Relaxed structures: Zr3Ti5N8

In Zr3Ti5N8, one N atom in 16 (site 2 of 5) was replaced by B, C or P. All runs used one cell of 32 atoms, in which the atoms and the lattice relaxed.

Zr3Ti5N8 (F222), relaxed in r2SCAN:
{"group": "F222", "cell": {"a": 6.215, "b": 6.218, "c": 17.503}, "sites": [["N", "4c", 0.25, 0.25, 0.25], ["N", "4d", 0.25, 0.25, 0.75], ["N", "8g", 0, 0, 0.1255], ["N", "8g", 0, 0, 0.3713], ["N", "8h", 0.25, 0.25, 0.5036], ["Ti", "4a", 0, 0, 0], ["Ti", "8g", 0, 0, 0.2498], ["Ti", "8h", 0.25, 0.25, 0.6287], ["Zr", "4b", 0, 0, 0.5], ["Zr", "8h", 0.25, 0.25, 0.1267]]}

Zr3Ti5N8 (F222), relaxed in PBEsol:
{"group": "F222", "cell": {"a": 6.172, "b": 6.175, "c": 17.371}, "sites": [["N", "4c", 0.25, 0.25, 0.25], ["N", "4d", 0.25, 0.25, 0.75], ["N", "8g", 0, 0, 0.1254], ["N", "8g", 0, 0, 0.3711], ["N", "8h", 0.25, 0.25, 0.5039], ["Ti", "4a", 0, 0, 0], ["Ti", "8g", 0, 0, 0.2497], ["Ti", "8h", 0.25, 0.25, 0.6284], ["Zr", "4b", 0, 0, 0.5], ["Zr", "8h", 0.25, 0.25, 0.1263]]}

Zr3Ti5N8 (F222), relaxed in r2SCAN+rVV10:
{"group": "F222", "cell": {"a": 6.204, "b": 6.206, "c": 17.469}, "sites": [["N", "4c", 0.25, 0.25, 0.25], ["N", "4d", 0.25, 0.25, 0.75], ["N", "8g", 0, 0, 0.1254], ["N", "8g", 0, 0, 0.3713], ["N", "8h", 0.25, 0.25, 0.5037], ["Ti", "4a", 0, 0, 0], ["Ti", "8g", 0, 0, 0.2498], ["Ti", "8h", 0.25, 0.25, 0.6286], ["Zr", "4b", 0, 0, 0.5], ["Zr", "8h", 0.25, 0.25, 0.1267]]}

Zr3Ti5N8 (F222), relaxed in HSE06:
{"group": "F222", "cell": {"a": 6.178, "b": 6.181, "c": 17.4}, "sites": [["N", "4c", 0.25, 0.25, 0.25], ["N", "4d", 0.25, 0.25, 0.75], ["N", "8g", 0, 0, 0.1254], ["N", "8g", 0, 0, 0.3712], ["N", "8h", 0.25, 0.25, 0.5038], ["Ti", "4a", 0, 0, 0], ["Ti", "8g", 0, 0, 0.2498], ["Ti", "8h", 0.25, 0.25, 0.6286], ["Zr", "4b", 0, 0, 0.5], ["Zr", "8h", 0.25, 0.25, 0.1267]]}

Zr3Ti5N8 (F222), relaxed in HISS:
{"group": "F222", "cell": {"a": 6.162, "b": 6.165, "c": 17.362}, "sites": [["N", "4c", 0.25, 0.25, 0.25], ["N", "4d", 0.25, 0.25, 0.75], ["N", "8g", 0, 0, 0.1252], ["N", "8g", 0, 0, 0.3714], ["N", "8h", 0.25, 0.25, 0.5038], ["Ti", "4a", 0, 0, 0], ["Ti", "8g", 0, 0, 0.2499], ["Ti", "8h", 0.25, 0.25, 0.6289], ["Zr", "4b", 0, 0, 0.5], ["Zr", "8h", 0.25, 0.25, 0.127]]}

B substituting for N (site 2 of 5) in Zr3Ti5N8 (F222), 1 in 16, relaxed in r2SCAN:
{"group": "C222", "cell": {"a": 6.236, "b": 17.581, "c": 6.236}, "sites": [["B", "2c", 0, 0.5, 0.5], ["N", "2a", 0, 0, 0], ["N", "2b", 0, 0.5, 0], ["N", "2d", 0, 0, 0.5], ["N", "4g", 0, 0.2531, 0], ["N", "4h", 0, 0.2448, 0.5], ["N", "8l", 0.2488, 0.1217, 0.2488], ["N", "8l", 0.2489, 0.125, 0.7513], ["Ti", "4g", 0, 0.3787, 0], ["Ti", "4h", 0, 0.121, 0.5], ["Ti", "4k", 0.25, 0.25, 0.7529], ["Ti", "8l", 0.246, 0.4999, 0.7461], ["Zr", "4g", 0, 0.1227, 0], ["Zr", "4h", 0, 0.3738, 0.5], ["Zr", "4k", 0.25, 0.25, 0.2492]]}

B substituting for N (site 2 of 5) in Zr3Ti5N8 (F222), 1 in 16, relaxed in PBEsol:
{"group": "C222", "cell": {"a": 6.192, "b": 17.451, "c": 6.191}, "sites": [["B", "2c", 0, 0.5, 0.5], ["N", "2a", 0, 0, 0], ["N", "2b", 0, 0.5, 0], ["N", "2d", 0, 0, 0.5], ["N", "4g", 0, 0.2535, 0], ["N", "4h", 0, 0.2446, 0.5], ["N", "8l", 0.2492, 0.1214, 0.2491], ["N", "8l", 0.2493, 0.1248, 0.7509], ["Ti", "4g", 0, 0.3783, 0], ["Ti", "4h", 0, 0.1213, 0.5], ["Ti", "4k", 0.25, 0.25, 0.7517], ["Ti", "8l", 0.2481, 0.4998, 0.7483], ["Zr", "4g", 0, 0.1234, 0], ["Zr", "4h", 0, 0.3731, 0.5], ["Zr", "4k", 0.25, 0.25, 0.2491]]}

B substituting for N (site 2 of 5) in Zr3Ti5N8 (F222), 1 in 16, relaxed in r2SCAN+rVV10:
{"group": "C222", "cell": {"a": 6.224, "b": 17.547, "c": 6.224}, "sites": [["B", "2c", 0, 0.5, 0.5], ["N", "2a", 0, 0, 0], ["N", "2b", 0, 0.5, 0], ["N", "2d", 0, 0, 0.5], ["N", "4g", 0, 0.2532, 0], ["N", "4h", 0, 0.2447, 0.5], ["N", "8l", 0.2489, 0.1217, 0.2488], ["N", "8l", 0.2489, 0.125, 0.7512], ["Ti", "4g", 0, 0.3786, 0], ["Ti", "4h", 0, 0.121, 0.5], ["Ti", "4k", 0.25, 0.25, 0.7525], ["Ti", "8l", 0.2463, 0.4999, 0.7465], ["Zr", "4g", 0, 0.1228, 0], ["Zr", "4h", 0, 0.3737, 0.5], ["Zr", "4k", 0.25, 0.25, 0.2492]]}

B substituting for N (site 2 of 5) in Zr3Ti5N8 (F222), 1 in 16, relaxed in HSE06:
{"group": "C222", "cell": {"a": 6.2, "b": 17.478, "c": 6.2}, "sites": [["B", "2c", 0, 0.5, 0.5], ["N", "2a", 0, 0, 0], ["N", "2b", 0, 0.5, 0], ["N", "2d", 0, 0, 0.5], ["N", "4g", 0, 0.2532, 0], ["N", "4h", 0, 0.2445, 0.5], ["N", "8l", 0.2488, 0.1215, 0.2487], ["N", "8l", 0.2489, 0.1249, 0.7513], ["Ti", "4g", 0, 0.3782, 0], ["Ti", "4h", 0, 0.1212, 0.5], ["Ti", "4k", 0.25, 0.25, 0.7541], ["Ti", "8l", 0.2459, 0.4999, 0.7461], ["Zr", "4g", 0, 0.123, 0], ["Zr", "4h", 0, 0.3736, 0.5], ["Zr", "4k", 0.25, 0.25, 0.2494]]}

B substituting for N (site 2 of 5) in Zr3Ti5N8 (F222), 1 in 16, relaxed in HISS:
{"group": "C222", "cell": {"a": 6.185, "b": 17.437, "c": 6.184}, "sites": [["B", "2c", 0, 0.5, 0.5], ["N", "2a", 0, 0, 0], ["N", "2b", 0, 0.5, 0], ["N", "2d", 0, 0, 0.5], ["N", "4g", 0, 0.253, 0], ["N", "4h", 0, 0.2445, 0.5], ["N", "8l", 0.2488, 0.1216, 0.2484], ["N", "8l", 0.2489, 0.125, 0.7515], ["Ti", "4g", 0, 0.3782, 0], ["Ti", "4h", 0, 0.1211, 0.5], ["Ti", "4k", 0.25, 0.25, 0.7548], ["Ti", "8l", 0.2446, 0.5, 0.7451], ["Zr", "4g", 0, 0.1227, 0], ["Zr", "4h", 0, 0.3739, 0.5], ["Zr", "4k", 0.25, 0.25, 0.2493]]}

C substituting for N (site 2 of 5) in Zr3Ti5N8 (F222), 1 in 16, relaxed in r2SCAN:
{"group": "C222", "cell": {"a": 6.225, "b": 17.539, "c": 6.223}, "sites": [["C", "2c", 0, 0.5, 0.5], ["N", "2a", 0, 0, 0], ["N", "2b", 0, 0.5, 0], ["N", "2d", 0, 0, 0.5], ["N", "4g", 0, 0.2531, 0], ["N", "4h", 0, 0.2453, 0.5], ["N", "8l", 0.2494, 0.1214, 0.2493], ["N", "8l", 0.2495, 0.1246, 0.7506], ["Ti", "4g", 0, 0.3783, 0], ["Ti", "4h", 0, 0.121, 0.5], ["Ti", "4k", 0.25, 0.25, 0.7531], ["Ti", "8l", 0.2437, 0.4999, 0.7435], ["Zr", "4g", 0, 0.1225, 0], ["Zr", "4h", 0, 0.3754, 0.5], ["Zr", "4k", 0.25, 0.25, 0.2497]]}

C substituting for N (site 2 of 5) in Zr3Ti5N8 (F222), 1 in 16, relaxed in PBEsol:
{"group": "C222", "cell": {"a": 6.181, "b": 17.409, "c": 6.18}, "sites": [["C", "2c", 0, 0.5, 0.5], ["N", "2a", 0, 0, 0], ["N", "2b", 0, 0.5, 0], ["N", "2d", 0, 0, 0.5], ["N", "4g", 0, 0.2535, 0], ["N", "4h", 0, 0.2451, 0.5], ["N", "8l", 0.2496, 0.1212, 0.2495], ["N", "8l", 0.2496, 0.1246, 0.7505], ["Ti", "4g", 0, 0.3781, 0], ["Ti", "4h", 0, 0.1213, 0.5], ["Ti", "4k", 0.25, 0.25, 0.7523], ["Ti", "8l", 0.2449, 0.4998, 0.7447], ["Zr", "4g", 0, 0.1231, 0], ["Zr", "4h", 0, 0.375, 0.5], ["Zr", "4k", 0.25, 0.25, 0.2496]]}

C substituting for N (site 2 of 5) in Zr3Ti5N8 (F222), 1 in 16, relaxed in r2SCAN+rVV10:
{"group": "C222", "cell": {"a": 6.213, "b": 17.505, "c": 6.212}, "sites": [["C", "2c", 0, 0.5, 0.5], ["N", "2a", 0, 0, 0], ["N", "2b", 0, 0.5, 0], ["N", "2d", 0, 0, 0.5], ["N", "4g", 0, 0.2532, 0], ["N", "4h", 0, 0.2452, 0.5], ["N", "8l", 0.2494, 0.1214, 0.2493], ["N", "8l", 0.2495, 0.1246, 0.7506], ["Ti", "4g", 0, 0.3783, 0], ["Ti", "4h", 0, 0.1211, 0.5], ["Ti", "4k", 0.25, 0.25, 0.7524], ["Ti", "8l", 0.2439, 0.4999, 0.7438], ["Zr", "4g", 0, 0.1226, 0], ["Zr", "4h", 0, 0.3754, 0.5], ["Zr", "4k", 0.25, 0.25, 0.2496]]}

C substituting for N (site 2 of 5) in Zr3Ti5N8 (F222), 1 in 16, relaxed in HSE06:
{"group": "C222", "cell": {"a": 6.19, "b": 17.433, "c": 6.187}, "sites": [["C", "2c", 0, 0.5, 0.5], ["N", "2a", 0, 0, 0], ["N", "2b", 0, 0.5, 0], ["N", "2d", 0, 0, 0.5], ["N", "4g", 0, 0.2533, 0], ["N", "4h", 0, 0.245, 0.5], ["N", "8l", 0.2494, 0.1212, 0.2492], ["N", "8l", 0.2495, 0.1246, 0.7507], ["Ti", "4g", 0, 0.3778, 0], ["Ti", "4h", 0, 0.1212, 0.5], ["Ti", "4k", 0.25, 0.25, 0.7535], ["Ti", "8l", 0.2431, 0.4999, 0.7428], ["Zr", "4g", 0, 0.1228, 0], ["Zr", "4h", 0, 0.3753, 0.5], ["Zr", "4k", 0.25, 0.25, 0.2496]]}

C substituting for N (site 2 of 5) in Zr3Ti5N8 (F222), 1 in 16, relaxed in HISS:
{"group": "C222", "cell": {"a": 6.174, "b": 17.393, "c": 6.17}, "sites": [["C", "2c", 0, 0.5, 0.5], ["N", "2a", 0, 0, 0], ["N", "2b", 0, 0.5, 0], ["N", "2d", 0, 0, 0.5], ["N", "4g", 0, 0.2531, 0], ["N", "4h", 0, 0.245, 0.5], ["N", "8l", 0.2494, 0.1213, 0.249], ["N", "8l", 0.2495, 0.1247, 0.7509], ["Ti", "4g", 0, 0.3779, 0], ["Ti", "4h", 0, 0.1211, 0.5], ["Ti", "4k", 0.25, 0.25, 0.7534], ["Ti", "8l", 0.2423, 0.4999, 0.7422], ["Zr", "4g", 0, 0.1225, 0], ["Zr", "4h", 0, 0.3755, 0.5], ["Zr", "4k", 0.25, 0.25, 0.2495]]}

P substituting for N (site 2 of 5) in Zr3Ti5N8 (F222), 1 in 16, relaxed in r2SCAN:
{"group": "C222", "cell": {"a": 6.273, "b": 17.782, "c": 6.273}, "sites": [["N", "2a", 0, 0, 0], ["N", "2b", 0, 0.5, 0], ["N", "2d", 0, 0, 0.5], ["N", "4g", 0, 0.2533, 0], ["N", "4h", 0, 0.2427, 0.5], ["N", "8l", 0.2492, 0.1227, 0.248], ["N", "8l", 0.2494, 0.1258, 0.7522], ["P", "2c", 0, 0.5, 0.5], ["Ti", "4g", 0, 0.3797, 0], ["Ti", "4h", 0, 0.1234, 0.5], ["Ti", "4k", 0.25, 0.25, 0.7484], ["Ti", "8l", 0.2335, 0.0004, 0.2334], ["Zr", "4g", 0, 0.1247, 0], ["Zr", "4h", 0, 0.3664, 0.5], ["Zr", "4k", 0.25, 0.25, 0.2465]]}

P substituting for N (site 2 of 5) in Zr3Ti5N8 (F222), 1 in 16, relaxed in PBEsol:
{"group": "C222", "cell": {"a": 6.228, "b": 17.638, "c": 6.229}, "sites": [["N", "2a", 0, 0, 0], ["N", "2b", 0, 0.5, 0], ["N", "2d", 0, 0, 0.5], ["N", "4g", 0, 0.2536, 0], ["N", "4h", 0, 0.2423, 0.5], ["N", "8l", 0.2495, 0.1222, 0.2485], ["N", "8l", 0.2496, 0.1256, 0.7517], ["P", "2c", 0, 0.5, 0.5], ["Ti", "4g", 0, 0.3791, 0], ["Ti", "4h", 0, 0.1231, 0.5], ["Ti", "4k", 0.25, 0.25, 0.7496], ["Ti", "8l", 0.2337, 0.0001, 0.233], ["Zr", "4g", 0, 0.125, 0], ["Zr", "4h", 0, 0.366, 0.5], ["Zr", "4k", 0.25, 0.25, 0.247]]}

P substituting for N (site 2 of 5) in Zr3Ti5N8 (F222), 1 in 16, relaxed in r2SCAN+rVV10:
{"group": "C222", "cell": {"a": 6.261, "b": 17.742, "c": 6.261}, "sites": [["N", "2a", 0, 0, 0], ["N", "2b", 0, 0.5, 0], ["N", "2d", 0, 0, 0.5], ["N", "4g", 0, 0.2534, 0], ["N", "4h", 0, 0.2426, 0.5], ["N", "8l", 0.2492, 0.1226, 0.2481], ["N", "8l", 0.2494, 0.1258, 0.7521], ["P", "2c", 0, 0.5, 0.5], ["Ti", "4g", 0, 0.3795, 0], ["Ti", "4h", 0, 0.1232, 0.5], ["Ti", "4k", 0.25, 0.25, 0.7487], ["Ti", "8l", 0.2338, 0.0003, 0.2334], ["Zr", "4g", 0, 0.1248, 0], ["Zr", "4h", 0, 0.3663, 0.5], ["Zr", "4k", 0.25, 0.25, 0.2467]]}

P substituting for N (site 2 of 5) in Zr3Ti5N8 (F222), 1 in 16, relaxed in HSE06:
{"group": "C222", "cell": {"a": 6.236, "b": 17.682, "c": 6.236}, "sites": [["N", "2a", 0, 0, 0], ["N", "2b", 0, 0.5, 0], ["N", "2d", 0, 0, 0.5], ["N", "4g", 0, 0.2535, 0], ["N", "4h", 0, 0.2424, 0.5], ["N", "8l", 0.2493, 0.1224, 0.2482], ["N", "8l", 0.2497, 0.1257, 0.7523], ["P", "2c", 0, 0.5, 0.5], ["Ti", "4g", 0, 0.3797, 0], ["Ti", "4h", 0, 0.124, 0.5], ["Ti", "4k", 0.25, 0.25, 0.7458], ["Ti", "8l", 0.2317, 0.0004, 0.2314], ["Zr", "4g", 0, 0.1248, 0], ["Zr", "4h", 0, 0.3661, 0.5], ["Zr", "4k", 0.25, 0.25, 0.2464]]}

P substituting for N (site 2 of 5) in Zr3Ti5N8 (F222), 1 in 16, relaxed in HISS:
{"group": "C222", "cell": {"a": 6.218, "b": 17.643, "c": 6.219}, "sites": [["N", "2a", 0, 0, 0], ["N", "2b", 0, 0.5, 0], ["N", "2d", 0, 0, 0.5], ["N", "4g", 0, 0.2535, 0], ["N", "4h", 0, 0.2425, 0.5], ["N", "8l", 0.2492, 0.1225, 0.2481], ["N", "8l", 0.2497, 0.1258, 0.7525], ["P", "2c", 0, 0.5, 0.5], ["Ti", "4g", 0, 0.3794, 0], ["Ti", "4h", 0, 0.1239, 0.5], ["Ti", "4k", 0.25, 0.25, 0.7459], ["Ti", "8l", 0.2317, 0.0004, 0.2309], ["Zr", "4g", 0, 0.1248, 0], ["Zr", "4h", 0, 0.3663, 0.5], ["Zr", "4k", 0.25, 0.25, 0.2465]]}
